Ge2S3Se (P3m1)

Ge2S3Se was built from Sn2S3Se (P3m1; itself made from SnS2 by substitution) by replacing Sn by Ge.

Method
PBE+D3(BJ): plane-wave DFT, gave the structure

Computing times, on virtual CPUs of a shared Intel Xeon (Granite Rapids) server
Method | k-points | One run
PBE+D3(BJ) | 12×12×3 | 79 s on 1 CPU
One run is the wall time to compute the 6-atom cell from scratch, at fixed geometry with those k-points, plus any analysis of its bands, orbitals and charges, which differs between methods.

The formation energy's elemental references include the S8 molecule.

Structure
The crystal is trigonal (P3m1). Its primitive cell in extended XYZ format, in Å:
6
Lattice="3.4575 0 0 -1.7288 2.9943 0 0 0 11.6445" pbc="T T T"
S 1.729 0.998 4.472
S 0 1.996 7.244
S 1.729 0.998 10.164
Se 0 1.996 1.462
Ge 0 0 11.551
Ge 0 0 5.862

Stability
At 0 K, PBE+D3(BJ) finds no imaginary vibration at the zone centre.

Properties
Formation energy (eV/atom): PBE+D3(BJ) gives −0.296
Volume per atom (Å³): PBE+D3(BJ) gives 20.09
Bulk modulus (GPa): PBE+D3(BJ) gives 40
Shear modulus (GPa): PBE+D3(BJ) gives 23
Highest TO phonon at Γ (cm⁻¹): PBE+D3(BJ) gives 388

It has no band gap in PBE+D3(BJ).